Relaxed structures: MoSTe

A uniaxial stress strained MoSTe along [010]. Positive strain is tensile. Indices refer to the conventional cell of the ordered crystal (Cm). The atoms and the rest of the lattice relaxed, so that the only stress is the imposed one.

MoSTe (Cm), relaxed in r2SCAN+D3(BJ):
{"group": "Cm", "cell": {"a": 13.877, "b": 3.35, "c": 10.068, "beta": 122.21}, "sites": [["Mo", "2a", 0.1697, 0.5, 0.3489], ["Mo", "2a", 0.3284, 0, 0.6607], ["Mo", "2a", 0.4935, 0.5, 0.993], ["S", "2a", 0.1255, 0, 0.4832], ["S", "2a", 0.2921, 0.5, 0.8019], ["S", "2a", 0.3144, 0, 0.4141], ["Te", "2a", 0.0036, 0, 0.7298], ["Te", "2a", 0.1696, 0.5, 0.0803], ["Te", "2a", 0.4392, 0, 0.154]]}

MoSTe (Cm), relaxed in r2SCAN+rVV10:
{"group": "Cm", "cell": {"a": 13.983, "b": 3.355, "c": 10.111, "beta": 122.47}, "sites": [["Mo", "2a", 0.0064, 0, 0.007], ["Mo", "2a", 0.1715, 0.5, 0.3393], ["Mo", "2a", 0.3304, 0, 0.6511], ["S", "2a", 0.1864, 0.5, 0.5858], ["S", "2a", 0.2072, 0, 0.1983], ["S", "2a", 0.3738, 0.5, 0.5168], ["Te", "2a", 0.0602, 0.5, 0.8465], ["Te", "2a", 0.331, 0, 0.9192], ["Te", "2a", 0.4972, 0.5, 0.27]]}

MoSTe (Cm), relaxed in HSE06+D3(BJ):
{"group": "Cm", "cell": {"a": 13.203, "b": 3.279, "c": 9.758, "beta": 121.29}, "sites": [["Mo", "2a", 0.0071, 0, 0.0064], ["Mo", "2a", 0.172, 0.5, 0.3384], ["Mo", "2a", 0.3297, 0, 0.6525], ["S", "2a", 0.179, 0.5, 0.5853], ["S", "2a", 0.2142, 0, 0.1969], ["S", "2a", 0.38, 0.5, 0.5183], ["Te", "2a", 0.066, 0.5, 0.8437], ["Te", "2a", 0.3254, 0, 0.9225], ["Te", "2a", 0.4906, 0.5, 0.27]]}

MoSTe (Cm), -3% uniaxial strain along [010], relaxed in r2SCAN+D3(BJ):
{"group": "Cm", "cell": {"a": 13.977, "b": 3.25, "c": 10.095, "beta": 121.98}, "sites": [["Mo", "2a", 0.1691, 0.5, 0.3476], ["Mo", "2a", 0.328, 0, 0.6599], ["Mo", "2a", 0.4929, 0.5, 0.992], ["S", "2a", 0.1263, 0, 0.4851], ["S", "2a", 0.2927, 0.5, 0.8039], ["S", "2a", 0.3144, 0, 0.4133], ["Te", "2a", 0.0033, 0, 0.7289], ["Te", "2a", 0.1694, 0.5, 0.0791], ["Te", "2a", 0.4399, 0, 0.1563]]}

MoSTe (Cm), -3% uniaxial strain along [010], relaxed in rVV10:
{"group": "Cm", "cell": {"a": 14.08, "b": 3.305, "c": 10.174, "beta": 121.38}, "sites": [["Mo", "2a", 0.0073, 0, 0.0084], ["Mo", "2a", 0.1722, 0.5, 0.3401], ["Mo", "2a", 0.3307, 0, 0.6518], ["S", "2a", 0.1853, 0.5, 0.5879], ["S", "2a", 0.2075, 0, 0.1947], ["S", "2a", 0.374, 0.5, 0.5134], ["Te", "2a", 0.0607, 0.5, 0.8415], ["Te", "2a", 0.3302, 0, 0.9227], ["Te", "2a", 0.4961, 0.5, 0.2735]]}

MoSTe (Cm), -3% uniaxial strain along [010], relaxed in HSE06+D3(BJ):
{"group": "Cm", "cell": {"a": 13.297, "b": 3.181, "c": 9.786, "beta": 121.11}, "sites": [["Mo", "2a", 0.0077, 0, 0.0074], ["Mo", "2a", 0.1725, 0.5, 0.3392], ["Mo", "2a", 0.3302, 0, 0.6538], ["S", "2a", 0.1786, 0.5, 0.5859], ["S", "2a", 0.2138, 0, 0.195], ["S", "2a", 0.3795, 0.5, 0.5168], ["Te", "2a", 0.0653, 0.5, 0.8415], ["Te", "2a", 0.3256, 0, 0.9236], ["Te", "2a", 0.4908, 0.5, 0.2707]]}

MoSTe (Cm), -1.5% uniaxial strain along [010], relaxed in r2SCAN+D3(BJ):
{"group": "Cm", "cell": {"a": 13.927, "b": 3.3, "c": 10.081, "beta": 122.08}, "sites": [["Mo", "2a", 0.0068, 0, 0.0075], ["Mo", "2a", 0.1718, 0.5, 0.3397], ["Mo", "2a", 0.3306, 0, 0.6517], ["S", "2a", 0.1856, 0.5, 0.5863], ["S", "2a", 0.2076, 0, 0.1971], ["S", "2a", 0.3741, 0.5, 0.5158], ["Te", "2a", 0.0605, 0.5, 0.8448], ["Te", "2a", 0.3305, 0, 0.9203], ["Te", "2a", 0.4965, 0.5, 0.2706]]}

MoSTe (Cm), -1.5% uniaxial strain along [010], relaxed in rVV10:
{"group": "Cm", "cell": {"a": 14.022, "b": 3.356, "c": 10.158, "beta": 121.48}, "sites": [["Mo", "2a", 0.0071, 0, 0.0078], ["Mo", "2a", 0.172, 0.5, 0.3397], ["Mo", "2a", 0.3304, 0, 0.6511], ["S", "2a", 0.1853, 0.5, 0.5875], ["S", "2a", 0.2079, 0, 0.1958], ["S", "2a", 0.3745, 0.5, 0.5143], ["Te", "2a", 0.0611, 0.5, 0.8426], ["Te", "2a", 0.33, 0, 0.9221], ["Te", "2a", 0.4958, 0.5, 0.273]]}

MoSTe (Cm), -1.5% uniaxial strain along [010], relaxed in HSE06+D3(BJ):
{"group": "Cm", "cell": {"a": 13.244, "b": 3.23, "c": 9.777, "beta": 121.22}, "sites": [["Mo", "2a", 0.0074, 0, 0.0069], ["Mo", "2a", 0.1722, 0.5, 0.3388], ["Mo", "2a", 0.3299, 0, 0.6532], ["S", "2a", 0.1787, 0.5, 0.5854], ["S", "2a", 0.2142, 0, 0.1962], ["S", "2a", 0.3799, 0.5, 0.5178], ["Te", "2a", 0.0658, 0.5, 0.8429], ["Te", "2a", 0.3254, 0, 0.9228], ["Te", "2a", 0.4905, 0.5, 0.2701]]}

MoSTe (Cm), +1.5% uniaxial strain along [010], relaxed in r2SCAN+D3(BJ):
{"group": "Cm", "cell": {"a": 13.823, "b": 3.401, "c": 10.053, "beta": 122.35}, "sites": [["Mo", "2a", 0.0062, 0, 0.0065], ["Mo", "2a", 0.1713, 0.5, 0.3389], ["Mo", "2a", 0.33, 0, 0.6504], ["S", "2a", 0.1856, 0.5, 0.5855], ["S", "2a", 0.2083, 0, 0.1992], ["S", "2a", 0.3749, 0.5, 0.5177], ["Te", "2a", 0.0613, 0.5, 0.8472], ["Te", "2a", 0.3302, 0, 0.919], ["Te", "2a", 0.4961, 0.5, 0.2697]]}

MoSTe (Cm), +1.5% uniaxial strain along [010], relaxed in rVV10:
{"group": "Cm", "cell": {"a": 13.904, "b": 3.458, "c": 10.127, "beta": 121.73}, "sites": [["Mo", "2a", 0.0065, 0, 0.0068], ["Mo", "2a", 0.1715, 0.5, 0.3389], ["Mo", "2a", 0.3297, 0, 0.6497], ["S", "2a", 0.1852, 0.5, 0.5866], ["S", "2a", 0.2087, 0, 0.198], ["S", "2a", 0.3754, 0.5, 0.5163], ["Te", "2a", 0.0621, 0.5, 0.845], ["Te", "2a", 0.3296, 0, 0.9207], ["Te", "2a", 0.4953, 0.5, 0.272]]}

MoSTe (Cm), +1.5% uniaxial strain along [010], relaxed in HSE06+D3(BJ):
{"group": "Cm", "cell": {"a": 13.156, "b": 3.329, "c": 9.742, "beta": 121.39}, "sites": [["Mo", "2a", 0.0068, 0, 0.0058], ["Mo", "2a", 0.1717, 0.5, 0.338], ["Mo", "2a", 0.3294, 0, 0.6518], ["S", "2a", 0.179, 0.5, 0.585], ["S", "2a", 0.2146, 0, 0.1979], ["S", "2a", 0.3804, 0.5, 0.5192], ["Te", "2a", 0.0664, 0.5, 0.8447], ["Te", "2a", 0.3254, 0, 0.9221], ["Te", "2a", 0.4905, 0.5, 0.2696]]}

MoSTe (Cm), +3% uniaxial strain along [010], relaxed in r2SCAN+D3(BJ):
{"group": "Cm", "cell": {"a": 13.769, "b": 3.451, "c": 10.04, "beta": 122.5}, "sites": [["Mo", "2a", 0.0059, 0, 0.0059], ["Mo", "2a", 0.1711, 0.5, 0.3385], ["Mo", "2a", 0.3297, 0, 0.6496], ["S", "2a", 0.1856, 0.5, 0.585], ["S", "2a", 0.2087, 0, 0.2004], ["S", "2a", 0.3754, 0.5, 0.5187], ["Te", "2a", 0.0618, 0.5, 0.8485], ["Te", "2a", 0.3299, 0, 0.9182], ["Te", "2a", 0.4959, 0.5, 0.2691]]}

MoSTe (Cm), +3% uniaxial strain along [010], relaxed in rVV10:
{"group": "Cm", "cell": {"a": 13.844, "b": 3.509, "c": 10.111, "beta": 121.89}, "sites": [["Mo", "2a", 0.0062, 0, 0.0062], ["Mo", "2a", 0.1712, 0.5, 0.3384], ["Mo", "2a", 0.3294, 0, 0.6489], ["S", "2a", 0.1851, 0.5, 0.5861], ["S", "2a", 0.2092, 0, 0.1993], ["S", "2a", 0.3759, 0.5, 0.5173], ["Te", "2a", 0.0627, 0.5, 0.8464], ["Te", "2a", 0.3293, 0, 0.92], ["Te", "2a", 0.4949, 0.5, 0.2714]]}

MoSTe (Cm), +3% uniaxial strain along [010], relaxed in r2SCAN+rVV10:
{"group": "Cm", "cell": {"a": 13.868, "b": 3.456, "c": 10.079, "beta": 122.75}, "sites": [["Mo", "2a", 0.0058, 0, 0.0059], ["Mo", "2a", 0.171, 0.5, 0.3384], ["Mo", "2a", 0.3298, 0, 0.6497], ["S", "2a", 0.1863, 0.5, 0.585], ["S", "2a", 0.208, 0, 0.2006], ["S", "2a", 0.3747, 0.5, 0.5187], ["Te", "2a", 0.0612, 0.5, 0.849], ["Te", "2a", 0.3305, 0, 0.9178], ["Te", "2a", 0.4966, 0.5, 0.269]]}

MoSTe (Cm), +3% uniaxial strain along [010], relaxed in HSE06+D3(BJ):
{"group": "Cm", "cell": {"a": 13.107, "b": 3.378, "c": 9.727, "beta": 121.52}, "sites": [["Mo", "2a", 0.0065, 0, 0.0052], ["Mo", "2a", 0.1714, 0.5, 0.3375], ["Mo", "2a", 0.3291, 0, 0.6511], ["S", "2a", 0.1791, 0.5, 0.5847], ["S", "2a", 0.2148, 0, 0.199], ["S", "2a", 0.3807, 0.5, 0.5201], ["Te", "2a", 0.0668, 0.5, 0.8459], ["Te", "2a", 0.3252, 0, 0.9214], ["Te", "2a", 0.4903, 0.5, 0.2692]]}

MoSTe (Cm), +3% uniaxial strain along [010], other dimensions held, relaxed in r2SCAN+D3(BJ):
{"group": "Cm", "cell": {"a": 13.875, "b": 3.451, "c": 10.068, "beta": 122.21}, "sites": [["Mo", "2a", 0.0061, 0, 0.0063], ["Mo", "2a", 0.1712, 0.5, 0.3389], ["Mo", "2a", 0.3296, 0, 0.6494], ["S", "2a", 0.1869, 0.5, 0.586], ["S", "2a", 0.2071, 0, 0.1993], ["S", "2a", 0.3738, 0.5, 0.5172], ["Te", "2a", 0.06, 0.5, 0.847], ["Te", "2a", 0.3315, 0, 0.9192], ["Te", "2a", 0.4977, 0.5, 0.2706]]}

MoSTe (Cm), +3% uniaxial strain along [010], other dimensions held, relaxed in rVV10:
{"group": "Cm", "cell": {"a": 13.962, "b": 3.509, "c": 10.142, "beta": 121.6}, "sites": [["Mo", "2a", 0.0064, 0, 0.0067], ["Mo", "2a", 0.1714, 0.5, 0.3389], ["Mo", "2a", 0.3294, 0, 0.6487], ["S", "2a", 0.1866, 0.5, 0.5872], ["S", "2a", 0.2075, 0, 0.1981], ["S", "2a", 0.3743, 0.5, 0.5157], ["Te", "2a", 0.0608, 0.5, 0.845], ["Te", "2a", 0.3308, 0, 0.9209], ["Te", "2a", 0.4969, 0.5, 0.2728]]}

MoSTe (Cm), +3% uniaxial strain along [010], other dimensions held, relaxed in HSE06+D3(BJ):
{"group": "Cm", "cell": {"a": 13.206, "b": 3.378, "c": 9.762, "beta": 121.32}, "sites": [["Mo", "2a", 0.0065, 0, 0.0054], ["Mo", "2a", 0.1716, 0.5, 0.338], ["Mo", "2a", 0.3293, 0, 0.6512], ["S", "2a", 0.1805, 0.5, 0.5855], ["S", "2a", 0.2133, 0, 0.1982], ["S", "2a", 0.3793, 0.5, 0.519], ["Te", "2a", 0.0655, 0.5, 0.8451], ["Te", "2a", 0.3264, 0, 0.9217], ["Te", "2a", 0.4918, 0.5, 0.2698]]}
